Relaxed structures: MgZnS2

In MgZnS2, one Zn atom in 16 was replaced by Al or Cd. All runs used one cell of 64 atoms, in which the atoms and the lattice relaxed.

MgZnS2 (Pmn21), relaxed in r2SCAN:
{"group": "Pmn2_1", "cell": {"a": 3.906, "b": 6.811, "c": 6.344}, "sites": [["Mg", "2a", 0, 0.9129, 0], ["S", "2a", 0, 0.5731, 0.1281], ["S", "2a", 0, 0.9056, 0.6158], ["Zn", "2a", 0, 0.5802, 0.4991]]}

MgZnS2 (Pmn21), relaxed in r2SCAN+rVV10:
{"group": "Pmn2_1", "cell": {"a": 3.891, "b": 6.792, "c": 6.324}, "sites": [["Mg", "2a", 0, 0.0871, 0.5002], ["S", "2a", 0, 0.0948, 0.1159], ["S", "2a", 0, 0.4269, 0.628], ["Zn", "2a", 0, 0.4201, 0.9989]]}

Al substituting for Zn in MgZnS2 (Pmn21), 1 in 16, spin-polarized, relaxed in r2SCAN:
64
Lattice="-7.8905 -6.7888 -6.3201 7.8905 6.7957 -6.3275 7.8905 -6.7888 -6.3201" pbc="T T T"
S 7.891 -6.076 -16.516
Mg 5.893 -7.371 -15.804
Al 7.891 -3.892 -15.827
S 7.891 -3.878 -13.522
S 1.974 -7.425 -13.361
S 5.919 -7.409 -13.375
S 3.927 -3.89 -13.446
Zn 1.972 -9.648 -12.664
Zn 5.871 -2.838 -12.658
Zn 9.91 -2.838 -12.658
Mg 3.944 -6.201 -12.636
Mg 7.891 -6.211 -12.644
Zn 1.959 -2.855 -12.642
S -1.949 -9.733 -10.259
S 1.949 -9.733 -10.259
S -1.966 -2.893 -10.285
S 1.966 -2.893 -10.285
S 5.92 -2.914 -10.309
S 9.861 -2.914 -10.309
S 0 -6.152 -10.215
S 3.943 -6.163 -10.199
S 7.891 -6.153 -10.212
S 3.954 0.632 -10.216
S 7.891 0.631 -10.2
S 11.827 0.632 -10.216
Mg -1.964 -7.368 -9.484
Mg 1.964 -7.368 -9.484
Mg 5.92 -7.38 -9.476
Zn -3.941 -3.931 -9.483
Zn 0 -3.93 -9.474
Zn 3.941 -3.931 -9.483
Zn 7.891 -3.931 -9.498
Mg 1.998 -0.583 -9.484
Mg 5.922 -0.596 -9.488
Mg 9.859 -0.596 -9.488
Zn 4 2.855 -9.481
Zn 7.891 2.873 -9.493
Zn 11.781 2.855 -9.481
S -1.967 -7.419 -7.052
S 1.967 -7.419 -7.052
S -3.944 -3.875 -7.122
S 0 -3.882 -7.124
S 3.944 -3.875 -7.122
S 7.891 -3.877 -7.135
S 1.972 -0.62 -7.055
S 3.964 2.899 -7.126
S 7.891 2.907 -7.132
S -5.919 -7.417 -7.032
S 5.919 -7.417 -7.032
S 5.916 -0.636 -7.041
Mg 7.891 -6.19 -6.358
Mg -3.94 -6.195 -6.328
Mg 0 -6.194 -6.307
Mg 3.94 -6.195 -6.328
Zn 5.919 -2.859 -6.344
Zn -1.965 -2.849 -6.319
Zn 1.965 -2.849 -6.319
Mg 3.947 0.588 -6.316
Mg 7.891 0.595 -6.334
Zn 5.931 3.934 -6.321
S -1.96 -2.899 -3.968
S 1.96 -2.899 -3.968
S 3.948 0.626 -3.878
Mg 1.97 -0.591 -3.156

Al substituting for Zn in MgZnS2 (Pmn21), 1 in 16, spin-polarized, relaxed in PBEsol:
64
Lattice="-7.8553 -6.7787 -6.2782 7.8553 6.7861 -6.2861 7.8553 -6.7787 -6.2782" pbc="T T T"
S 7.855 -6.064 -16.405
Mg 5.867 -7.367 -15.707
Al 7.855 -3.875 -15.732
S 3.909 -3.874 -13.359
S 7.855 -3.861 -13.423
S 1.966 -7.425 -13.266
S 5.893 -7.41 -13.28
Zn 1.965 -9.635 -12.577
Mg 3.927 -6.186 -12.557
Mg 7.855 -6.196 -12.562
Zn 1.951 -2.855 -12.556
Zn 5.849 -2.839 -12.576
Zn 9.862 -2.839 -12.576
S -1.965 -9.723 -10.197
S 1.965 -9.723 -10.197
S -1.958 -2.901 -10.218
S 1.958 -2.901 -10.218
S 5.894 -2.92 -10.242
S 9.817 -2.92 -10.242
S 0 -6.128 -10.141
S 3.927 -6.138 -10.122
S 7.855 -6.131 -10.131
S 3.938 0.644 -10.143
S 7.855 0.643 -10.124
S 11.773 0.644 -10.143
Mg -1.956 -7.361 -9.429
Mg 1.956 -7.361 -9.429
Mg 5.893 -7.376 -9.417
Zn -3.925 -3.919 -9.42
Zn 0 -3.919 -9.412
Zn 3.925 -3.919 -9.42
Zn 7.855 -3.921 -9.431
Mg 1.988 -0.588 -9.429
Mg 5.895 -0.602 -9.432
Mg 9.815 -0.602 -9.432
Zn 3.989 2.851 -9.416
Zn 7.855 2.87 -9.43
Zn 11.721 2.851 -9.416
S -3.925 -3.858 -7.078
S 0 -3.865 -7.079
S 3.925 -3.858 -7.078
S 7.855 -3.858 -7.085
S 3.946 2.905 -7.081
S 7.855 2.914 -7.087
S -5.891 -7.421 -6.976
S -1.956 -7.422 -6.999
S 1.956 -7.422 -6.999
S 5.891 -7.421 -6.976
S 1.962 -0.632 -7.001
S 5.889 -0.646 -6.988
Mg -3.92 -6.18 -6.295
Mg 0 -6.179 -6.271
Mg 3.92 -6.18 -6.295
Mg 7.855 -6.175 -6.325
Zn 5.89 -2.856 -6.299
Zn -1.956 -2.847 -6.278
Zn 1.957 -2.847 -6.278
Mg 3.928 0.593 -6.279
Mg 7.855 0.6 -6.3
Zn 5.904 3.924 -6.278
S -1.948 -2.905 -3.945
S 1.948 -2.905 -3.945
S 3.928 0.641 -3.844
Mg 1.962 -0.597 -3.139

Al substituting for Zn in MgZnS2 (Pmn21), 1 in 16, spin-polarized, relaxed in r2SCAN+rVV10:
64
Lattice="-7.8658 -6.768 -6.2972 7.8658 6.7747 -6.3045 7.8658 -6.768 -6.2972" pbc="T T T"
S 7.866 -6.058 -16.458
Al 7.866 -3.879 -15.77
Mg 5.875 -7.349 -15.749
S 7.866 -3.865 -13.471
S 3.915 -3.877 -13.398
S 1.968 -7.405 -13.311
S 5.901 -7.388 -13.326
Zn 1.966 -9.62 -12.615
Mg 3.932 -6.181 -12.592
Mg 7.866 -6.19 -12.598
Zn 1.954 -2.849 -12.595
Zn 5.854 -2.832 -12.612
Zn 9.877 -2.832 -12.612
S 5.901 -2.906 -10.271
S 9.83 -2.906 -10.271
S -1.948 -9.704 -10.221
S 1.948 -9.704 -10.221
S 0 -6.131 -10.178
S 3.931 -6.141 -10.161
S 7.866 -6.131 -10.173
S -1.96 -2.886 -10.247
S 1.96 -2.886 -10.247
S 3.942 0.633 -10.179
S 7.866 0.631 -10.162
S 11.789 0.633 -10.179
Mg -1.958 -7.346 -9.453
Mg 1.958 -7.346 -9.453
Zn 7.866 -3.916 -9.46
Mg 1.991 -0.581 -9.452
Mg 5.903 -0.595 -9.454
Mg 9.829 -0.595 -9.454
Zn 7.866 2.864 -9.457
Mg 5.902 -7.358 -9.443
Zn -3.929 -3.916 -9.447
Zn 0 -3.916 -9.439
Zn 3.929 -3.916 -9.447
Zn 3.99 2.848 -9.445
Zn 11.742 2.848 -9.445
S -3.931 -3.861 -7.095
S 0 -3.869 -7.098
S 3.931 -3.861 -7.095
S 7.866 -3.863 -7.106
S 3.951 2.891 -7.101
S 7.866 2.9 -7.106
S -5.9 -7.397 -7.006
S -1.96 -7.398 -7.027
S 1.96 -7.398 -7.027
S 5.9 -7.397 -7.006
S 1.965 -0.62 -7.029
S 5.898 -0.637 -7.014
Mg -3.926 -6.176 -6.308
Mg 0 -6.175 -6.286
Mg 3.926 -6.176 -6.308
Mg 7.866 -6.171 -6.337
Zn 5.899 -2.852 -6.318
Zn -1.959 -2.841 -6.295
Zn 1.959 -2.841 -6.295
Mg 3.934 0.587 -6.295
Mg 7.866 0.594 -6.314
Zn 5.912 3.919 -6.298
S -1.953 -2.89 -3.954
S 1.953 -2.89 -3.954
S 3.935 0.627 -3.864
Mg 1.964 -0.59 -3.146

Cd substituting for Zn in MgZnS2 (Pmn21), 1 in 16, relaxed in r2SCAN:
64
Lattice="-7.8393 -6.827 -6.3641 7.8393 6.8272 -6.3643 7.8393 -6.827 -6.3641" pbc="T T T"
S 7.839 -6.337 -16.71
Mg 5.863 -7.461 -15.905
Cd 7.839 -3.952 -15.915
S 5.883 -7.475 -13.461
S 1.96 -7.449 -13.48
S 3.925 -3.908 -13.545
S 7.839 -3.919 -13.391
Zn 1.987 -9.672 -12.759
Mg 7.839 -6.259 -12.678
Mg 0 -6.23 -12.723
Mg 3.925 -6.23 -12.734
Zn 1.962 -2.871 -12.726
Zn 5.863 -2.855 -12.683
Zn 9.816 -2.855 -12.683
S -2.096 -9.663 -10.414
S 2.096 -9.663 -10.414
S -1.964 -2.942 -10.37
S 1.964 -2.942 -10.37
S 0 -6.196 -10.279
S 3.942 -6.169 -10.295
S 5.875 -2.903 -10.329
S 9.804 -2.903 -10.329
S 3.911 0.647 -10.279
S 7.839 0.647 -10.295
S 11.768 0.647 -10.279
S 7.839 -6.185 -10.24
Mg 5.879 -0.576 -9.551
Mg 9.8 -0.576 -9.551
Mg -1.987 -7.385 -9.538
Mg 1.987 -7.385 -9.538
Mg 5.875 -7.432 -9.547
Zn -3.921 -3.963 -9.541
Zn 0 -3.969 -9.549
Zn 3.921 -3.963 -9.541
Zn 7.839 -3.953 -9.523
Mg 1.977 -0.634 -9.541
Zn 3.962 2.87 -9.54
Zn 7.839 2.86 -9.537
Zn 11.717 2.87 -9.54
S -3.907 -3.918 -7.19
S 0 -3.915 -7.191
S 3.907 -3.918 -7.19
S 7.839 -3.901 -7.156
S 3.915 2.919 -7.181
S 7.839 2.916 -7.179
S -5.863 -7.482 -7.112
S -1.962 -7.472 -7.096
S 1.962 -7.472 -7.096
S 5.863 -7.482 -7.112
S 1.956 -0.648 -7.097
S 5.879 -0.622 -7.116
Mg 7.839 -6.257 -6.41
Mg -3.92 -6.233 -6.357
Mg 0 -6.233 -6.37
Mg 3.92 -6.233 -6.357
Zn -1.954 -2.872 -6.364
Zn 1.954 -2.872 -6.364
Zn 5.853 -2.845 -6.395
Mg 3.915 0.597 -6.37
Zn 5.877 3.956 -6.362
S -1.934 -2.92 -4.006
S 1.934 -2.92 -4.006
S 3.898 0.658 -3.931
Mg 1.964 -0.605 -3.183

Cd substituting for Zn in MgZnS2 (Pmn21), 1 in 16, relaxed in PBEsol:
64
Lattice="-7.7984 -6.8071 -6.3267 7.7984 6.8084 -6.3281 7.7984 -6.8071 -6.3267" pbc="T T T"
S 7.798 -6.303 -16.611
Mg 5.833 -7.443 -15.817
Cd 7.798 -3.936 -15.82
S 3.903 -3.887 -13.468
S 5.853 -7.465 -13.376
S 1.949 -7.44 -13.397
S 7.798 -3.899 -13.315
Zn 1.975 -9.648 -12.684
Mg 0 -6.206 -12.653
Mg 3.903 -6.206 -12.666
Zn 1.951 -2.866 -12.65
Mg 7.798 -6.236 -12.606
Zn 5.831 -2.851 -12.609
Zn 9.766 -2.851 -12.609
S -2.085 -9.645 -10.356
S 2.085 -9.645 -10.356
S -1.954 -2.941 -10.312
S 1.954 -2.941 -10.312
S 5.844 -2.903 -10.273
S 9.753 -2.903 -10.273
S 0 -6.163 -10.212
S 7.798 -6.154 -10.172
S 3.919 -6.14 -10.23
S 3.89 0.659 -10.212
S 7.798 0.659 -10.23
S 11.707 0.659 -10.212
Mg -1.976 -7.368 -9.486
Mg 1.976 -7.368 -9.486
Mg 5.843 -7.416 -9.497
Zn 0 -3.951 -9.491
Zn -3.9 -3.947 -9.484
Zn 3.9 -3.947 -9.484
Zn 7.798 -3.935 -9.467
Mg 1.966 -0.636 -9.49
Mg 5.849 -0.579 -9.502
Mg 9.748 -0.579 -9.502
Zn 3.941 2.867 -9.482
Zn 7.798 2.857 -9.48
Zn 11.655 2.867 -9.482
S 0 -3.893 -7.152
S -5.831 -7.473 -7.065
S 5.831 -7.473 -7.065
S -3.886 -3.897 -7.15
S 3.886 -3.897 -7.15
S 7.798 -3.88 -7.118
S 5.849 -0.633 -7.07
S 3.896 2.92 -7.141
S 7.798 2.916 -7.141
S -1.952 -7.462 -7.047
S 1.952 -7.462 -7.047
S 1.946 -0.658 -7.049
Mg 7.798 -6.233 -6.384
Zn 5.823 -2.841 -6.358
Mg -3.9 -6.209 -6.323
Mg 0 -6.209 -6.339
Mg 3.9 -6.209 -6.323
Zn -1.944 -2.867 -6.325
Zn 1.944 -2.867 -6.325
Mg 3.895 0.601 -6.34
Zn 5.848 3.941 -6.324
S -1.924 -2.92 -3.985
S 1.924 -2.92 -3.985
S 3.879 0.668 -3.904
Mg 1.956 -0.609 -3.17

Cd substituting for Zn in MgZnS2 (Pmn21), 1 in 16, relaxed in r2SCAN+rVV10:
64
Lattice="-7.8084 -6.8036 -6.342 7.8084 6.8082 -6.3469 7.8084 -6.8036 -6.342" pbc="T T T"
S 7.808 -6.311 -16.657
Mg 5.839 -7.434 -15.854
Cd 7.808 -3.931 -15.862
S 3.907 -3.892 -13.501
S 5.86 -7.45 -13.417
S 1.952 -7.424 -13.437
S 7.808 -3.903 -13.34
Zn 1.979 -9.639 -12.717
Mg 0 -6.206 -12.682
Mg 3.909 -6.206 -12.694
Zn 1.953 -2.86 -12.683
Mg 7.808 -6.236 -12.636
Zn 5.838 -2.844 -12.642
Zn 9.779 -2.844 -12.642
S -2.094 -9.627 -10.382
S 2.094 -9.627 -10.382
S 3.926 -6.143 -10.262
S -1.959 -2.931 -10.336
S 1.959 -2.931 -10.336
S 5.853 -2.89 -10.299
S 9.763 -2.89 -10.299
S 7.808 0.651 -10.264
S 0 -6.169 -10.245
S 7.808 -6.159 -10.206
S 3.895 0.651 -10.248
S 11.722 0.651 -10.248
Mg -1.979 -7.358 -9.507
Mg 1.979 -7.358 -9.507
Mg 5.851 -7.406 -9.516
Zn 0 -3.95 -9.517
Zn -3.908 -3.945 -9.508
Zn 3.908 -3.945 -9.508
Zn 7.808 -3.934 -9.49
Mg 1.969 -0.63 -9.512
Mg 5.856 -0.571 -9.524
Mg 9.76 -0.571 -9.524
Zn 3.947 2.866 -9.508
Zn 7.808 2.856 -9.507
Zn 11.67 2.866 -9.508
S -3.89 -3.904 -7.164
S 0 -3.9 -7.169
S 3.89 -3.904 -7.164
S 3.902 2.912 -7.159
S 7.808 2.907 -7.159
S -5.839 -7.46 -7.088
S 5.839 -7.46 -7.088
S -1.954 -7.449 -7.072
S 1.954 -7.449 -7.072
S 7.808 -3.889 -7.131
S 1.949 -0.647 -7.075
S 5.856 -0.62 -7.095
Mg 0 -6.21 -6.35
Mg 7.808 -6.237 -6.391
Zn 5.83 -2.835 -6.375
Mg 3.899 0.598 -6.352
Mg -3.905 -6.211 -6.335
Mg 3.905 -6.211 -6.335
Zn -1.946 -2.863 -6.341
Zn 1.946 -2.863 -6.341
Zn 5.856 3.944 -6.341
S -1.927 -2.909 -3.993
S 1.927 -2.909 -3.993
S 3.883 0.66 -3.92
Mg 1.957 -0.602 -3.174
